Relaxed structures: GaAl2BN4

One point defect at a time was put into GaAl2BN4: B-on-Al antisite (site 1 of 2); Ga vacancy; N interstitial. The perfect cell has 32 atoms. Its lattice was held, and the atoms relaxed.

A neutral B-on-Al antisite (site 1 of 2) in GaAl2BN4 (Aem2), 32-atom cell, relaxed in PBE (VASP):
32
Lattice="-4.2627 4.2627 0 -2.1288 -6.3915 -4.2165 -6.3915 -2.1288 4.2165" pbc="T T T"
B -6.383 -2.12 -4.203
B -4.249 -4.249 -4.147
N -3.319 -3.319 -3.241
Al -2.145 -4.302 -2.142
Ga -6.384 -4.219 -2.14
Ga -8.481 -2.121 -2.14
Al -4.302 -2.145 -2.142
N -7.35 -5.461 -0.951
N -9.724 -3.087 -0.951
N -3.117 -1.228 -0.958
N -5.491 1.146 -0.958
N -5.414 -3.047 -0.921
N -7.31 -1.151 -0.921
B -2.121 -2.121 -0.053
B -6.412 -6.412 -0.046
Al -8.524 -4.262 -0.003
B -6.38 -2.118 0.008
Al -8.514 0.011 0.024
Al -4.277 -0.015 -0.003
N -5.308 3.217 0.792
N -11.743 -3.218 0.872
N -7.333 -3.07 0.894
N -9.737 -1.212 0.935
N -3.073 1.19 0.894
N -5.445 -1.182 0.977
N -7.314 1.211 1.025
Ga -6.397 -4.228 2.14
Ga -8.49 -2.134 2.14
Al -4.29 -2.116 2.141
Al -6.379 -0.027 2.141
N -7.449 -1.016 3.359
N -9.541 1.077 3.359

A neutral Ga vacancy in GaAl2BN4 (Aem2), 32-atom cell, spin-polarized, relaxed in PBE (VASP):
{"group": "C2", "cell": {"a": 13.473, "b": 8.433, "c": 6.028, "beta": 116.58}, "sites": [["Al", "4c", 0.1223, 0.8759, 0.8741], ["Al", "4c", 0.1257, 0.3744, 0.3688], ["Al", "4c", 0.2455, 0.1269, 0.2447], ["Al", "4c", 0.249, 0.1258, 0.7492], ["B", "4c", 0.1264, 0.8734, 0.3787], ["B", "4c", 0.1288, 0.3768, 0.8768], ["Ga", "2a", 0, 0.6246, 0], ["Ga", "2b", 0, 0.1227, 0.5], ["Ga", "2b", 0, 0.6236, 0.5], ["N", "4c", 0.0159, 0.7666, 0.2671], ["N", "4c", 0.0174, 0.2813, 0.7508], ["N", "4c", 0.1281, 0.9855, 0.6012], ["N", "4c", 0.1293, 0.4877, 0.0978], ["N", "4c", 0.1305, 0.4873, 0.6558], ["N", "4c", 0.1347, 0.9733, 0.1691], ["N", "4c", 0.2365, 0.2598, 0.986], ["N", "4c", 0.2379, 0.7573, 0.4897]]}

A neutral N interstitial in GaAl2BN4 (Aem2), 32-atom cell, spin-polarized, relaxed in PBE (VASP):
33
Lattice="-4.2627 4.2627 0 -2.1288 -6.3915 -4.2165 -6.3915 -2.1288 4.2165" pbc="T T T"
N -3.384 -3.384 -3.266
N -7.259 -2.996 -2.91
Al -2.206 -4.385 -2.192
Al -4.385 -2.206 -2.192
Ga -4.342 -6.318 -1.962
Ga -6.318 -4.342 -1.962
N -3.26 -1.29 -1.074
N -5.553 1.003 -1.074
N -7.397 -5.511 -0.915
N -9.774 -3.134 -0.915
N -5.406 -3.068 -0.858
N -7.331 -1.143 -0.858
B -2.303 -2.303 -0.236
Al -4.343 -0.08 -0.055
Al -8.567 -4.304 0.023
B -10.693 -2.168 0.028
B -6.411 -2.148 0.045
Al -8.521 0.004 0.07
N -5.555 2.971 0.092
N -11.615 -3.089 0.905
N -7.367 -3.104 0.908
N -9.736 -1.211 0.894
N -3.137 1.125 0.872
N -5.475 -1.212 1.002
N -7.316 1.209 0.954
Ga -8.564 -2.168 2.113
Al -4.255 -2.141 2.088
Ga -10.693 -0.038 2.113
Al -6.404 0.007 2.088
N -7.588 -0.894 3.227
N -9.419 0.937 3.227
Al -6.346 -2.083 4.097
B -8.532 -0.006 4.162
